Relaxed structures: LaVO4

In LaVO4, one V atom in 8 was replaced by Al or Se. All runs used one cell of 48 atoms, in which the atoms and the lattice relaxed.

Al substituting for V in LaVO4 (I41/amd), 1 in 8, spin-polarized, relaxed in r2SCAN:
{"group": "I-42m", "cell": {"a": 10.548, "c": 13.136}, "sites": [["Al", "2a", 0, 0, 0], ["La", "4c", 0, 0.5, 0], ["La", "4e", 0, 0, 0.2508], ["La", "8i", 0.2484, 0.2484, 0.1258], ["O", "8i", 0.0888, 0.0888, 0.5826], ["O", "8i", 0.0895, 0.0895, 0.0863], ["O", "8i", 0.1614, 0.1614, 0.793], ["O", "8i", 0.1615, 0.1615, 0.2942], ["O", "16j", 0.0884, 0.4115, 0.1671], ["O", "16j", 0.1609, 0.3382, 0.9589], ["V", "2b", 0, 0, 0.5], ["V", "4d", 0, 0.5, 0.25], ["V", "8i", 0.2497, 0.2497, 0.8764]]}

Al substituting for V in LaVO4 (I41/amd), 1 in 8, spin-polarized, relaxed in PBEsol:
{"group": "I-42m", "cell": {"a": 10.491, "c": 13.037}, "sites": [["Al", "2a", 0, 0, 0], ["La", "4c", 0, 0.5, 0], ["La", "4e", 0, 0, 0.2507], ["La", "8i", 0.2473, 0.2473, 0.1258], ["O", "8i", 0.0893, 0.0893, 0.5833], ["O", "8i", 0.0894, 0.0894, 0.0887], ["O", "8i", 0.161, 0.161, 0.2939], ["O", "8i", 0.1615, 0.1615, 0.7916], ["O", "16j", 0.0887, 0.4112, 0.6662], ["O", "16j", 0.16, 0.3379, 0.9598], ["V", "2b", 0, 0, 0.5], ["V", "4d", 0, 0.5, 0.25], ["V", "8i", 0.2495, 0.2495, 0.8765]]}

Se substituting for V in LaVO4 (I41/amd), 1 in 8, relaxed in r2SCAN:
{"group": "I-42m", "cell": {"a": 10.551, "c": 13.119}, "sites": [["La", "4c", 0, 0.5, 0], ["La", "4e", 0, 0, 0.2555], ["La", "8i", 0.246, 0.246, 0.6249], ["O", "8i", 0.0863, 0.0863, 0.0776], ["O", "8i", 0.0882, 0.0882, 0.5846], ["O", "8i", 0.1597, 0.1597, 0.7927], ["O", "8i", 0.1621, 0.1621, 0.2888], ["O", "16j", 0.0886, 0.411, 0.6666], ["O", "16j", 0.1614, 0.3376, 0.4584], ["Se", "2a", 0, 0, 0], ["V", "2b", 0, 0, 0.5], ["V", "4d", 0, 0.5, 0.25], ["V", "8i", 0.25, 0.25, 0.3744]]}

Se substituting for V in LaVO4 (I41/amd), 1 in 8, relaxed in PBEsol:
{"group": "I-42m", "cell": {"a": 10.502, "c": 13.01}, "sites": [["La", "4c", 0, 0.5, 0], ["La", "4e", 0, 0, 0.2555], ["La", "8i", 0.246, 0.246, 0.6247], ["O", "8i", 0.0869, 0.0869, 0.0791], ["O", "8i", 0.0884, 0.0884, 0.5852], ["O", "8i", 0.1595, 0.1595, 0.7917], ["O", "8i", 0.1618, 0.1618, 0.2878], ["O", "16j", 0.0888, 0.4106, 0.6657], ["O", "16j", 0.161, 0.3378, 0.4592], ["Se", "2a", 0, 0, 0], ["V", "2b", 0, 0, 0.5], ["V", "4d", 0, 0.5, 0.25], ["V", "8i", 0.2499, 0.2499, 0.3743]]}
